Crystal record: BaMnAsCl (Cm)

The starting structure is that of MnSe (Fm-3m), with half of the Mn replaced by Ba and Se replaced by equal parts of As and Cl in one ordered arrangement.

Method
Structure relaxed by rev-vdW-DF2 in the program VASP. Also run on that structure: the hybrid HSE06 (VASP) and LDA (GPAW).

Computing times, on virtual CPUs of a shared server
Method | k-points | One run
rev-vdW-DF2 (VASP) | 6×4×4 | not given
LDA (GPAW) | 6×4×4 | 5.9 min on 2 CPUs
HSE06 (VASP) | 3×2×2 | not given
One run is the wall time to compute the 8-atom cell from scratch, at fixed geometry with those k-points, plus any analysis of its bands, orbitals and charges, which differs between methods.

The HSE06 k-mesh misses a band edge, which was reached by a step of 0.23 eV along the rev-vdW-DF2 bands. The formation energy's elemental references include antiferromagnetic fcc Mn. Bulk BaMnAsCl was computed with one antiparallel order, which can lower its symmetry. At its relaxed geometry under rev-vdW-DF2, the parallel order ends about 150 meV per magnetic atom higher, and no other order was tried.

Structure
The crystal is monoclinic (Cm). Its 8-atom cell in extended XYZ format, in Å:
8
Lattice="-4.3981 0 0 0 0.0395 -7.0483 0 -7.451 0" pbc="T T T"
Cl -2.199 -6.5 -5.338
Cl 0 -2.775 -5.338
Mn -2.199 -6.509 -2.865
Mn 0 -2.783 -2.865
As 0 -5.259 -2.228
As -2.199 -1.533 -2.228
Ba 0 -0.3 -0.141
Ba -2.199 -4.026 -0.141

Stability
At 0 K, local-orbital vdW-DF-C09 in the program SIESTA finds no imaginary vibration at the zone centre.

Properties
Property | Method and value
Band gap (eV) | rev-vdW-DF2 gives 0.40, HSE06 gives 1.73, LDA gives 0.32
Formation energy (eV/atom) | rev-vdW-DF2 gives −1.063
Volume per atom (Å³) | rev-vdW-DF2 gives 28.87
Harmonic-mean electron mass (m_e) | rev-vdW-DF2 gives 0.878, LDA gives 0.884

In rev-vdW-DF2 the gap is indirect; the valence edge is mainly Mn d and As p; the conduction edge is mainly Mn d and Ba d. mBJ in the program VASP has no result, as it failed a test of convergence.